Relaxed structures: ScAlN2

In ScAlN2, every Al atom was replaced by Ga or In. Each began in the structure of ScAlN2, and the atoms and the lattice relaxed within its symmetry.

ScGaN2 (Pmc21), held on the lattice of ScAlN2, relaxed in PBEsol (VASP):
{"group": "Pmc2_1", "cell": {"a": 3.397, "b": 6.101, "c": 4.517}, "sites": [["Ga", "2a", 0, 0.3344, 0.9664], ["N", "2a", 0, 0.3569, 0.4141], ["N", "2b", 0.5, 0.1705, 0.9313], ["Sc", "2b", 0.5, 0.1767, 0.4482]]}
